Relaxed structures: V2WMoTe8

Biaxial strain was applied to V2WMoTe8 in the (010) plane. Positive strain is tensile. Indices refer to the conventional cell of the ordered crystal (Pmm2). The atoms and the rest of the lattice relaxed, so that the only stress is the imposed one.

V2WMoTe8 (Pmm2), -1.5% biaxial strain in the (010) plane, relaxed in rev-vdW-DF2 (VASP):
{"group": "Pmm2", "cell": {"a": 3.508, "b": 13.739, "c": 6.083}, "sites": [["Mo", "1a", 0, 0, 0.8272], ["Te", "2g", 0, 0.1265, 0.1745], ["Te", "2g", 0, 0.3735, 0.8254], ["Te", "2h", 0.5, 0.1334, 0.667], ["Te", "2h", 0.5, 0.366, 0.3331], ["V", "1c", 0.5, 0, 0.3487], ["V", "1d", 0.5, 0.5, 0.6503], ["W", "1b", 0, 0.5, 0.1739]]}

V2WMoTe8 (Pmm2), -0.75% biaxial strain in the (010) plane, relaxed in rev-vdW-DF2 (VASP):
{"group": "Pmm2", "cell": {"a": 3.534, "b": 13.645, "c": 6.13}, "sites": [["Mo", "1a", 0, 0, 0.8285], ["Te", "2g", 0, 0.1268, 0.1748], ["Te", "2g", 0, 0.3732, 0.8251], ["Te", "2h", 0.5, 0.1332, 0.6674], ["Te", "2h", 0.5, 0.3661, 0.3327], ["V", "1c", 0.5, 0, 0.3477], ["V", "1d", 0.5, 0.5, 0.6511], ["W", "1b", 0, 0.5, 0.1727]]}

V2WMoTe8 (Pmm2), +0.75% biaxial strain in the (010) plane, relaxed in rev-vdW-DF2 (VASP):
{"group": "Pmm2", "cell": {"a": 3.588, "b": 13.52, "c": 6.222}, "sites": [["Mo", "1a", 0, 0, 0.8304], ["Te", "2g", 0, 0.1271, 0.1747], ["Te", "2g", 0, 0.3728, 0.8253], ["Te", "2h", 0.5, 0.1323, 0.6674], ["Te", "2h", 0.5, 0.3672, 0.3327], ["V", "1c", 0.5, 0, 0.3451], ["V", "1d", 0.5, 0.5, 0.6544], ["W", "1b", 0, 0.5, 0.1701]]}

V2WMoTe8 (Pmm2), +1.5% biaxial strain in the (010) plane, relaxed in rev-vdW-DF2 (VASP):
{"group": "Pmm2", "cell": {"a": 3.615, "b": 13.466, "c": 6.269}, "sites": [["Mo", "1a", 0, 0, 0.8315], ["Te", "2g", 0, 0.1271, 0.1748], ["Te", "2g", 0, 0.3726, 0.8252], ["Te", "2h", 0.5, 0.1318, 0.6677], ["Te", "2h", 0.5, 0.3678, 0.3323], ["V", "1c", 0.5, 0, 0.3443], ["V", "1d", 0.5, 0.5, 0.656], ["W", "1b", 0, 0.5, 0.1684]]}

V2WMoTe8 (Pmm2), +1.5% biaxial strain in the (010) plane, other dimensions held, relaxed in rev-vdW-DF2 (VASP):
{"group": "Pmm2", "cell": {"a": 3.615, "b": 13.574, "c": 6.269}, "sites": [["Mo", "1a", 0, 0, 0.8302], ["Te", "2g", 0, 0.1263, 0.1737], ["Te", "2g", 0, 0.3735, 0.8263], ["Te", "2h", 0.5, 0.131, 0.6664], ["Te", "2h", 0.5, 0.3686, 0.3336], ["V", "1c", 0.5, 0, 0.3434], ["V", "1d", 0.5, 0.5, 0.6567], ["W", "1b", 0, 0.5, 0.1698]]}
